Computed properties of TiNbTa2Si8 (C222)

This crystal was built from TiTaSi4 (F222; itself made from TiSi2 by substitution) by making a 1 + 1 superlattice of Ti and Nb (001) planes (on the ordered crystal's own axes).

Structure relaxed by PBE in a DFT program. Relaxed separately: the machine-learned potential PET-OMAD-S.

Computing times, on virtual CPUs of a shared Intel Xeon (Granite Rapids) server
Method | k-points | One run
PBE | 8×8×4 | 2.1 min on 1 CPU
r2SCAN | 8×8×4 | 81 s on 1 CPU
PET-OMAD-S | n/a | under 1 s on 1 CPU
One run is the wall time to compute the 12-atom cell from scratch, at fixed geometry with those k-points, plus any analysis of its bands, orbitals and charges, which differs between methods.

The density of states is a broadened average over interpolated bands, and can be 20% or more from the value at the Fermi level itself.

Orthorhombic, C222 (No. 21), with a = 4.807 Å, b = 8.390 Å, c = 8.680 Å
Si 8l (0.247, 0.094, 0.748), 4g (0, 0.154, 0), 4h (0, 0.348, 1/2)
Nb 2b (0, 1/2, 0)
Ti 2d (0, 0, 1/2)
Ta 4k (1/4, 1/4, 0.250)

Property | PBE | PET-OMAD-S
Formation energy (eV/atom) | −0.503 | −0.626
Volume per atom (Å³) | 14.58 | 14.23
Bulk modulus (GPa) | n/a | 163
Density of states within 0.4 eV of E_F (states/eV per atom) | 0.32 | n/a

It has no band gap in PBE.

At 0 K, PET-OMAD-S finds no imaginary vibration in a supercell of 48 atoms.